Computed properties of Sn6Ge3Si5 (Cm)

The starting structure is that of Si (Fd-3m), with 3/7 of the Si replaced by Sn and 3/14 of the Si replaced by Ge in one ordered arrangement.

The geometry is from r2SCAN (our DFT code, 500 eV cutoff) under symmetry constraints. Values from the machine-learned potential MACE-MPA-0 follow a separate relaxation.

Computing times, on virtual CPUs of a shared Intel Xeon (Granite Rapids) server
Method | k-points | One run
r2SCAN (our DFT code) | 7×4×3 | 3.9 min on 4 CPUs
r2SCAN (VASP) | 7×4×3 | not given
r2SCAN+rVV10 (VASP) | 7×4×3 | not given
MACE-MPA-0 | n/a | under 1 s on 1 CPU
One run is the wall time to compute the 14-atom cell from scratch, at fixed geometry with those k-points, plus any analysis of its bands, orbitals and charges, which differs between methods.

The density of states is a broadened average over interpolated bands, and can be 20% or more from the value at the Fermi level itself.

Monoclinic, Cm (No. 8), with a = 18.507 Å, b = 4.210 Å, c = 10.245 Å, β = 111.8°
Si 2a (0.2801, 0, 0.1084), 2a (0.8371, 0, 0.0630), 2a (0.2792, 0, 0.3427), 2a (0.7311, 0, 0.6412), 2a (0.8500, 0, 0.8399)
Ge 2a (0.7235, 0, 0.3961), 2a (0.5816, 0, 0.9577), 2a (0.1491, 0, 0.9314)
Sn 2a (0.1593, 0, 0.6797), 2a (0.9844, 0, 0.2232), 2a (0.5781, 0, 0.2105), 2a (0.4164, 0, 0.5372), 2a (0.0026, 0, 0.5027), 2a (0.4273, 0, 0.8162)

Method | Formation energy (eV/atom) | Bulk modulus (GPa) | Density of states within 0.4 eV of E_F (states/eV per atom)
r2SCAN | 0.123 | n/a | 0.07
MACE-MPA-0 | 0.099 | 56 | n/a

The tight-binding model GFN1-xTB has no result, as it relaxes the crystal to another structure.

At 0 K, MACE-MPA-0 finds no imaginary vibration in a supercell of 56 atoms. In r2SCAN it is unstable against its elements.